Relaxed structures: LaY4Cu5

In LaY4Cu5, one Y atom in 16 (site 2 of 2) was replaced by Zr or Lu. All runs used one cell of 40 atoms, in which the atoms and the lattice relaxed.

LaY4Cu5 (P4/mmm), relaxed in r2SCAN:
{"group": "P4/mmm", "cell": {"a": 3.496, "c": 17.525}, "sites": [["Cu", "1d", 0.5, 0.5, 0.5], ["Cu", "2h", 0.5, 0.5, 0.1144], ["Cu", "2h", 0.5, 0.5, 0.303], ["La", "1a", 0, 0, 0], ["Y", "2g", 0, 0, 0.2063], ["Y", "2g", 0, 0, 0.4019]]}

LaY4Cu5 (P4/mmm), relaxed in PBEsol:
{"group": "P4/mmm", "cell": {"a": 3.45, "c": 17.355}, "sites": [["Cu", "1d", 0.5, 0.5, 0.5], ["Cu", "2h", 0.5, 0.5, 0.1139], ["Cu", "2h", 0.5, 0.5, 0.3033], ["La", "1a", 0, 0, 0], ["Y", "2g", 0, 0, 0.2062], ["Y", "2g", 0, 0, 0.4019]]}

Zr substituting for Y (site 2 of 2) in LaY4Cu5 (P4/mmm), 1 in 16, relaxed in r2SCAN:
{"group": "I4mm", "cell": {"a": 6.96, "c": 35.017}, "sites": [["Cu", "8c", 0.2231, 0.2231, 0.1539], ["Cu", "8c", 0.2308, 0.2308, 0.247], ["Cu", "8c", 0.2319, 0.2319, 0.5577], ["Cu", "8c", 0.2439, 0.2439, 0.9429], ["Cu", "8c", 0.2482, 0.2482, 0.8482], ["La", "2a", 0, 0, 0.4994], ["La", "2a", 0, 0, 0.9995], ["La", "4b", 0, 0.5, 0.0011], ["Y", "2a", 0, 0, 0.0995], ["Y", "2a", 0, 0, 0.2999], ["Y", "2a", 0, 0, 0.3975], ["Y", "2a", 0, 0, 0.6083], ["Y", "2a", 0, 0, 0.7022], ["Y", "2a", 0, 0, 0.7971], ["Y", "2a", 0, 0, 0.8954], ["Y", "4b", 0, 0.5, 0.104], ["Y", "4b", 0, 0.5, 0.2006], ["Y", "4b", 0, 0.5, 0.2981], ["Y", "4b", 0, 0.5, 0.3967], ["Zr", "2a", 0, 0, 0.2009]]}

Zr substituting for Y (site 2 of 2) in LaY4Cu5 (P4/mmm), 1 in 16, relaxed in PBEsol:
{"group": "I4mm", "cell": {"a": 6.866, "c": 34.697}, "sites": [["Cu", "8c", 0.2223, 0.2223, 0.1536], ["Cu", "8c", 0.2293, 0.2293, 0.5576], ["Cu", "8c", 0.2328, 0.2328, 0.2473], ["Cu", "8c", 0.2428, 0.2428, 0.9432], ["Cu", "8c", 0.2484, 0.2484, 0.848], ["La", "2a", 0, 0, 0.0002], ["La", "2a", 0, 0, 0.4987], ["La", "4b", 0, 0.5, 0.0011], ["Y", "2a", 0, 0, 0.0987], ["Y", "2a", 0, 0, 0.3001], ["Y", "2a", 0, 0, 0.3978], ["Y", "2a", 0, 0, 0.609], ["Y", "2a", 0, 0, 0.7024], ["Y", "2a", 0, 0, 0.7972], ["Y", "2a", 0, 0, 0.8954], ["Y", "4b", 0, 0.5, 0.1037], ["Y", "4b", 0, 0.5, 0.2004], ["Y", "4b", 0, 0.5, 0.2982], ["Y", "4b", 0, 0.5, 0.3968], ["Zr", "2a", 0, 0, 0.2012]]}

Lu substituting for Y (site 2 of 2) in LaY4Cu5 (P4/mmm), 1 in 16, relaxed in r2SCAN:
{"group": "I4mm", "cell": {"a": 6.98, "c": 35.029}, "sites": [["Cu", "8c", 0.2425, 0.2425, 0.1526], ["Cu", "8c", 0.2436, 0.2436, 0.2489], ["Cu", "8c", 0.2453, 0.2453, 0.5574], ["Cu", "8c", 0.2486, 0.2486, 0.8483], ["Cu", "8c", 0.249, 0.249, 0.9428], ["La", "2a", 0, 0, 0.0004], ["La", "2a", 0, 0, 0.5004], ["La", "4b", 0, 0.5, 0.4999], ["Lu", "2a", 0, 0, 0.2008], ["Y", "2a", 0, 0, 0.1028], ["Y", "2a", 0, 0, 0.2988], ["Y", "2a", 0, 0, 0.3968], ["Y", "2a", 0, 0, 0.6051], ["Y", "2a", 0, 0, 0.7012], ["Y", "2a", 0, 0, 0.798], ["Y", "2a", 0, 0, 0.8965], ["Y", "4b", 0, 0.5, 0.1032], ["Y", "4b", 0, 0.5, 0.2009], ["Y", "4b", 0, 0.5, 0.2988], ["Y", "4b", 0, 0.5, 0.3967]]}

Lu substituting for Y (site 2 of 2) in LaY4Cu5 (P4/mmm), 1 in 16, relaxed in PBEsol:
{"group": "I4mm", "cell": {"a": 6.888, "c": 34.69}, "sites": [["Cu", "8c", 0.2438, 0.2438, 0.1526], ["Cu", "8c", 0.2445, 0.2445, 0.249], ["Cu", "8c", 0.2463, 0.2463, 0.5571], ["Cu", "8c", 0.2484, 0.2484, 0.8482], ["Cu", "8c", 0.2496, 0.2496, 0.9431], ["La", "2a", 0, 0, 0.0003], ["La", "2a", 0, 0, 0.5002], ["La", "4b", 0, 0.5, 0.5], ["Lu", "2a", 0, 0, 0.2008], ["Y", "2a", 0, 0, 0.1029], ["Y", "2a", 0, 0, 0.2988], ["Y", "2a", 0, 0, 0.3967], ["Y", "2a", 0, 0, 0.6047], ["Y", "2a", 0, 0, 0.7011], ["Y", "2a", 0, 0, 0.798], ["Y", "2a", 0, 0, 0.8967], ["Y", "4b", 0, 0.5, 0.1032], ["Y", "4b", 0, 0.5, 0.2009], ["Y", "4b", 0, 0.5, 0.2989], ["Y", "4b", 0, 0.5, 0.3968]]}
